Ir9Ag2Cu (Pm)

Ir9Ag2Cu was modelled from Co9Ag2Cu (Pm; itself made from Co by substitution) by replacing Co by Ir.

How was it computed?
We optimised the atoms and lattice with plane-wave PBEsol, keeping the symmetry. For comparison we relaxed it with the machine-learned potential SevenNet-l3i5.

Computing times, on virtual CPUs of a shared Intel Xeon (Granite Rapids) server
Method | k-points | One run
PBEsol | 6×13×4 | 69 s on 12 CPUs
r2SCAN | 6×13×4 | 3.4 min on 2 CPUs
SevenNet-l3i5 | n/a | under 1 s on 1 CPU
One run is the wall time to compute the 12-atom cell from scratch, at fixed geometry with those k-points, plus any analysis of its bands, orbitals and charges, which differs between methods.

The density of states is a broadened average over interpolated bands, and can be 20% or more from the value at the Fermi level itself.

Where are the atoms?
data_Ir9Ag2Cu
_symmetry_space_group_name_H-M 'Pm'
_symmetry_Int_Tables_number 6
_cell_length_a 6.464
_cell_length_b 2.723
_cell_length_c 10.082
_cell_angle_alpha 90
_cell_angle_beta 105.32
_cell_angle_gamma 90
loop_
_atom_site_label
_atom_site_fract_x
_atom_site_fract_y
_atom_site_fract_z
Ir1 0.8576 0.5 0.8054
Ir2 0.1354 0 0.6967
Ir3 0.5278 0 0.6418
Ir4 0.8006 0.5 0.5326
Ir5 0.1961 0.5 0.4787
Ir6 0.4599 0 0.3685
Ir7 0.15 0.5 0.1887
Ir8 0.1867 0 0.9693
Ir9 0.4688 0.5 0.8584
Cu1 0.812 0 0.0224
Ag1 0.8639 0 0.3028
Ag2 0.5412 0.5 0.1346

What does the calculation predict?
Property | PBEsol | SevenNet-l3i5
Formation energy (eV/atom) | 0.193 | 0.102
Volume per atom (Å³) | 14.26 | 14.91
Bulk modulus (GPa) | n/a | 232
Density of states within 0.4 eV of E_F (states/eV per atom) | 0.99 | n/a

It has no band gap in PBEsol, and the states at the Fermi level are mainly Ir d.

What is known of its stability?
At 0 K, SevenNet-l3i5 finds no imaginary vibration in a supercell of 24 atoms. In PBEsol it is unstable against its elements.